Relaxed structures: ZrIrCuAl

Films of ZrIrCuAl with (110) faces were cut to different thicknesses. Each has the bulk's composition, and bare surfaces. The in-plane lattice was held at the bulk's, and all atoms relaxed.

The (110) surface of ZrIrCuAl (F-43m), 4.4 Å film, relaxed in r2SCAN (VASP):
8
Lattice="6.2889 0 0 0 4.4469 0 0 0 15.2131" pbc="T T F"
Zr 3.263 2.223 6.298
Cu 1.36 0 6.562
Al 6.208 2.223 6.701
Ir 4.892 0 6.83
Ir 1.747 2.223 8.383
Al 3.063 0 8.512
Cu 4.505 2.223 8.651
Zr 0.118 0 8.915

The (110) surface of ZrIrCuAl (F-43m), 4.4 Å film, relaxed in PBEsol (VASP):
8
Lattice="6.2594 0 0 0 4.4261 0 0 0 15.2131" pbc="T T F"
Zr 3.249 2.213 6.302
Cu 1.358 0 6.577
Al 6.181 2.213 6.676
Ir 4.861 0 6.836
Ir 1.731 2.213 8.377
Al 3.051 0 8.537
Cu 4.488 2.213 8.636
Zr 0.119 0 8.911

The (110) surface of ZrIrCuAl (F-43m), 6.6 Å film, relaxed in r2SCAN (VASP):
12
Lattice="6.2889 0 0 0 4.4469 0 0 0 17.4261" pbc="T T F"
Zr 3.159 2.223 6.405
Cu 1.43 0 6.467
Al 6.193 2.223 6.581
Ir 4.795 0 6.67
Zr 0.09 0 8.713
Al 3.223 0 8.713
Ir 1.792 2.223 8.713
Cu 4.619 2.223 8.713
Ir 4.795 0 10.756
Al 6.193 2.223 10.845
Cu 1.43 0 10.96
Zr 3.159 2.223 11.021

The (110) surface of ZrIrCuAl (F-43m), 6.6 Å film, relaxed in PBEsol (VASP):
12
Lattice="6.2594 0 0 0 4.4261 0 0 0 17.4261" pbc="T T F"
Zr 3.145 2.213 6.419
Cu 1.424 0 6.473
Al 6.172 2.213 6.586
Ir 4.768 0 6.677
Zr 0.09 0 8.713
Al 3.202 0 8.713
Ir 1.782 2.213 8.713
Cu 4.596 2.213 8.713
Ir 4.768 0 10.749
Al 6.172 2.213 10.84
Cu 1.424 0 10.953
Zr 3.145 2.213 11.008

The (110) surface of ZrIrCuAl (F-43m), 8.9 Å film, relaxed in r2SCAN (VASP):
16
Lattice="6.2889 0 0 0 4.4469 0 0 0 19.6392" pbc="T T F"
Zr 3.206 2.223 6.3
Cu 1.439 0 6.587
Al 6.218 2.223 6.566
Ir 4.821 0 6.672
Al 3.153 0 8.626
Ir 1.699 2.223 8.55
Cu 4.616 2.223 8.569
Zr 0.004 0 8.809
Zr 3.149 2.223 10.831
Al 0.009 2.223 11.013
Cu 1.472 0 11.07
Ir 4.843 0 11.089
Ir 1.676 2.223 12.968
Al 3.074 0 13.073
Cu 4.583 2.223 13.052
Zr 0.062 0 13.339

The (110) surface of ZrIrCuAl (F-43m), 8.9 Å film, relaxed in PBEsol (VASP):
16
Lattice="6.2594 0 0 0 4.4261 0 0 0 19.6392" pbc="T T F"
Zr 3.191 2.213 6.32
Cu 1.446 0 6.618
Al 6.191 2.213 6.568
Ir 4.787 0 6.689
Ir 1.681 2.213 8.561
Cu 4.597 2.213 8.572
Al 3.141 0 8.659
Zr 0.003 0 8.813
Zr 3.133 2.213 10.827
Al 0.012 2.213 10.98
Cu 1.467 0 11.067
Ir 4.811 0 11.078
Ir 1.657 2.213 12.95
Cu 4.575 2.213 13.022
Al 3.062 0 13.072
Zr 0.061 0 13.319
